Tetragonal Hf8FeCoZn2 from first principles

Hf8FeCoZn2 was built from Ti4FeZn (P4/mmm) by replacing Ti by Hf, then replacing 50% of the Fe by Co in an ordered pattern.

Method
The DFT code relaxed the cell in r2SCAN, with the DFT code's soft PAW datasets, plane waves to 500 eV, Gaussian smearing of 0.1 eV. A copy was also relaxed with the hybrid HSE06 and PBEsol.

Computing times, on virtual CPUs of a shared AMD EPYC server
Method | k-points | One run
r2SCAN | 7×7×7 | 3 min on 2 CPUs
PBEsol | 7×7×7 | 2.1 min on 2 CPUs
r2SCAN+rVV10 | 7×7×7 | 1.8 min on 2 CPUs
HSE06 | 7×7×7 | 2.9 min on 16 CPUs
PBEsol+DMFT (w2dynamics) | 8×8×8 | not given
One run is the wall time to compute the 12-atom cell from scratch, at fixed geometry with those k-points, plus any analysis of its bands, orbitals and charges, which differs between methods. DMFT's k-points and times are for primitive cells, which can have fewer atoms, and one run covers its bands and all the iterations of its loop.

r2SCAN tends to overstate a metal's moments. HSE06 tends to make a metal's bands too wide and its moments too large, so a GGA is often nearer to measurement. Bulk Hf8FeCoZn2 was computed with parallel spins. At its relaxed geometry under PBEsol, one antiparallel start ends within 15 meV per magnetic atom, so the true order is left open. That test may not hold for r2SCAN, which finds much larger moments.

Properties
Method | Formation energy (eV/atom) | Spin moment per atom (μB) | Volume per atom (Å³) | Bulk modulus (GPa)
r2SCAN | −0.174 | 0.11 | 18.60 | 124
HSE06 | −0.152 | 0.13 | 19.12 | n/a
PBEsol | −0.200 | 0.08 | 18.01 | 131

It has no band gap in r2SCAN. It has none in HSE06 either. Dynamical mean-field theory (PBEsol+DMFT in w2dynamics; U = 7.3 eV and J = 0.88 eV on Co d; U = 6.6 eV and J = 0.82 eV on Fe d) describes the paramagnet at 600 K. Such results depend on U and J. The paramagnet is a Fermi liquid. It has a mass enhancement of 1.5 and no large unscreened d moment.

Stability
At 0 K, PBEsol finds no imaginary vibration at the zone centre, though the machine-learned potential SevenNet-0 finds almost no stiffness against one strain. Its r2SCAN energy of mixing from Hf4FeZn and Hf4CoZn in the P4/mmm structure is −9 meV/atom.

Structure
data_Hf8FeCoZn2
_symmetry_space_group_name_H-M 'I4/mmm'
_symmetry_Int_Tables_number 139
_cell_length_a 4.521
_cell_length_b 4.521
_cell_length_c 21.835
_cell_angle_alpha 90
_cell_angle_beta 90
_cell_angle_gamma 90
loop_
_atom_site_label
_atom_site_fract_x
_atom_site_fract_y
_atom_site_fract_z
Hf1 0 0 0.1675
Hf2 0 0 0.333
Hf3 0 0.5 0.0718
Co1 0 0 0
Fe1 0 0 0.5
Zn1 0 0.5 0.25